Relaxed structures: HfPtNi4

In HfPtNi4, one Pt atom in 4 was replaced by Co, Cu or Au. All runs used one cell of 24 atoms, in which the atoms and the lattice relaxed.

HfPtNi4 (F-43m), relaxed in BEEF-vdW (VASP):
{"group": "F-43m", "cell": {"a": 6.791}, "sites": [["Hf", "4a", 0, 0, 0], ["Ni", "16e", 0.1244, 0.1244, 0.6244], ["Pt", "4c", 0.25, 0.25, 0.25]]}

HfPtNi4 (F-43m), relaxed in HSE06 (our DFT code):
{"group": "F-43m", "cell": {"a": 6.701}, "sites": [["Hf", "4a", 0, 0, 0], ["Ni", "16e", 0.1241, 0.1241, 0.6241], ["Pt", "4c", 0.25, 0.25, 0.25]]}

HfPtNi4 (F-43m), relaxed in HISS (our DFT code):
{"group": "F-43m", "cell": {"a": 6.676}, "sites": [["Hf", "4a", 0, 0, 0], ["Ni", "16e", 0.1241, 0.1241, 0.6241], ["Pt", "4c", 0.25, 0.25, 0.25]]}

Co substituting for Pt in HfPtNi4 (F-43m), 1 in 4, spin-polarized, relaxed in r2SCAN (our DFT code) (doubtful: the cells may be in different spin or electronic states, so their differences needn't come from the stated change):
{"group": "P-43m", "cell": {"a": 6.693}, "sites": [["Co", "1b", 0.5, 0.5, 0.5], ["Hf", "4e", 0.2499, 0.2499, 0.2499], ["Ni", "4e", 0.1265, 0.1265, 0.8735], ["Ni", "12i", 0.1288, 0.3757, 0.6243], ["Pt", "3d", 0, 0, 0.5]]}

Co substituting for Pt in HfPtNi4 (F-43m), 1 in 4, spin-polarized, relaxed in PBEsol (our DFT code):
{"group": "P-43m", "cell": {"a": 6.658}, "sites": [["Co", "1b", 0.5, 0.5, 0.5], ["Hf", "4e", 0.25, 0.25, 0.25], ["Ni", "4e", 0.1264, 0.1264, 0.8736], ["Ni", "12i", 0.1289, 0.376, 0.624], ["Pt", "3d", 0, 0, 0.5]]}

Co substituting for Pt in HfPtNi4 (F-43m), 1 in 4, spin-polarized, relaxed in BEEF-vdW (VASP) (doubtful):
{"group": "P-43m", "cell": {"a": 6.767}, "sites": [["Co", "1b", 0.5, 0.5, 0.5], ["Hf", "4e", 0.2509, 0.2509, 0.2509], ["Ni", "4e", 0.1261, 0.1261, 0.8739], ["Ni", "12i", 0.1291, 0.3761, 0.6239], ["Pt", "3d", 0, 0, 0.5]]}

Co substituting for Pt in HfPtNi4 (F-43m), 1 in 4, spin-polarized, relaxed in HSE06 (our DFT code) (doubtful):
{"group": "P-43m", "cell": {"a": 6.724}, "sites": [["Co", "1b", 0.5, 0.5, 0.5], ["Hf", "4e", 0.2486, 0.2486, 0.2486], ["Ni", "4e", 0.1267, 0.1267, 0.8733], ["Ni", "12i", 0.1299, 0.3741, 0.6259], ["Pt", "3d", 0, 0, 0.5]]}

Co substituting for Pt in HfPtNi4 (F-43m), 1 in 4, spin-polarized, relaxed in HISS (our DFT code) (doubtful):
{"group": "P-43m", "cell": {"a": 6.712}, "sites": [["Co", "1b", 0.5, 0.5, 0.5], ["Hf", "4e", 0.2474, 0.2474, 0.2474], ["Ni", "4e", 0.1262, 0.1262, 0.8738], ["Ni", "12i", 0.1313, 0.3741, 0.6259], ["Pt", "3d", 0, 0, 0.5]]}

Cu substituting for Pt in HfPtNi4 (F-43m), 1 in 4, relaxed in r2SCAN (our DFT code):
{"group": "P-43m", "cell": {"a": 6.685}, "sites": [["Cu", "1b", 0.5, 0.5, 0.5], ["Hf", "4e", 0.249, 0.249, 0.249], ["Ni", "4e", 0.1264, 0.1264, 0.8736], ["Ni", "12i", 0.1283, 0.3759, 0.6241], ["Pt", "3d", 0, 0, 0.5]]}

Cu substituting for Pt in HfPtNi4 (F-43m), 1 in 4, relaxed in PBEsol (our DFT code):
{"group": "P-43m", "cell": {"a": 6.662}, "sites": [["Cu", "1b", 0.5, 0.5, 0.5], ["Hf", "4e", 0.2492, 0.2492, 0.2492], ["Ni", "4e", 0.1263, 0.1263, 0.8737], ["Ni", "12i", 0.1279, 0.3757, 0.6243], ["Pt", "3d", 0, 0, 0.5]]}

Cu substituting for Pt in HfPtNi4 (F-43m), 1 in 4, relaxed in BEEF-vdW (VASP):
{"group": "P-43m", "cell": {"a": 6.78}, "sites": [["Cu", "1b", 0.5, 0.5, 0.5], ["Hf", "4e", 0.2484, 0.2484, 0.2484], ["Ni", "4e", 0.1262, 0.1262, 0.8738], ["Ni", "12i", 0.128, 0.376, 0.624], ["Pt", "3d", 0, 0, 0.5]]}

Cu substituting for Pt in HfPtNi4 (F-43m), 1 in 4, relaxed in HSE06 (our DFT code):
{"group": "P-43m", "cell": {"a": 6.691}, "sites": [["Cu", "1b", 0.5, 0.5, 0.5], ["Hf", "4e", 0.248, 0.248, 0.248], ["Ni", "4e", 0.1267, 0.1267, 0.8733], ["Ni", "12i", 0.1286, 0.3761, 0.6239], ["Pt", "3d", 0, 0, 0.5]]}

Cu substituting for Pt in HfPtNi4 (F-43m), 1 in 4, relaxed in HISS (our DFT code):
{"group": "P-43m", "cell": {"a": 6.667}, "sites": [["Cu", "1b", 0.5, 0.5, 0.5], ["Hf", "4e", 0.2479, 0.2479, 0.2479], ["Ni", "4e", 0.1272, 0.1272, 0.8728], ["Ni", "12i", 0.129, 0.3764, 0.6236], ["Pt", "3d", 0, 0, 0.5]]}

Au substituting for Pt in HfPtNi4 (F-43m), 1 in 4, relaxed in r2SCAN (our DFT code):
{"group": "P-43m", "cell": {"a": 6.712}, "sites": [["Au", "1b", 0.5, 0.5, 0.5], ["Hf", "4e", 0.2471, 0.2471, 0.2471], ["Ni", "4e", 0.1258, 0.1258, 0.8742], ["Ni", "12i", 0.1249, 0.3741, 0.6259], ["Pt", "3d", 0, 0, 0.5]]}

Au substituting for Pt in HfPtNi4 (F-43m), 1 in 4, relaxed in PBEsol (our DFT code):
{"group": "P-43m", "cell": {"a": 6.688}, "sites": [["Au", "1b", 0.5, 0.5, 0.5], ["Hf", "4e", 0.2472, 0.2472, 0.2472], ["Ni", "4e", 0.1258, 0.1258, 0.8742], ["Ni", "12i", 0.1248, 0.3741, 0.6259], ["Pt", "3d", 0, 0, 0.5]]}

Au substituting for Pt in HfPtNi4 (F-43m), 1 in 4, relaxed in BEEF-vdW (VASP):
{"group": "P-43m", "cell": {"a": 6.807}, "sites": [["Au", "1b", 0.5, 0.5, 0.5], ["Hf", "4e", 0.2466, 0.2466, 0.2466], ["Ni", "4e", 0.1256, 0.1256, 0.8744], ["Ni", "12i", 0.1246, 0.3743, 0.6257], ["Pt", "3d", 0, 0, 0.5]]}

Au substituting for Pt in HfPtNi4 (F-43m), 1 in 4, relaxed in HSE06 (our DFT code):
{"group": "P-43m", "cell": {"a": 6.716}, "sites": [["Au", "1b", 0.5, 0.5, 0.5], ["Hf", "4e", 0.2465, 0.2465, 0.2465], ["Ni", "4e", 0.126, 0.126, 0.874], ["Ni", "12i", 0.1254, 0.3744, 0.6256], ["Pt", "3d", 0, 0, 0.5]]}

Au substituting for Pt in HfPtNi4 (F-43m), 1 in 4, relaxed in HISS (our DFT code):
{"group": "P-43m", "cell": {"a": 6.692}, "sites": [["Au", "1b", 0.5, 0.5, 0.5], ["Hf", "4e", 0.2464, 0.2464, 0.2464], ["Ni", "4e", 0.1262, 0.1262, 0.8738], ["Ni", "12i", 0.1256, 0.3745, 0.6255], ["Pt", "3d", 0, 0, 0.5]]}
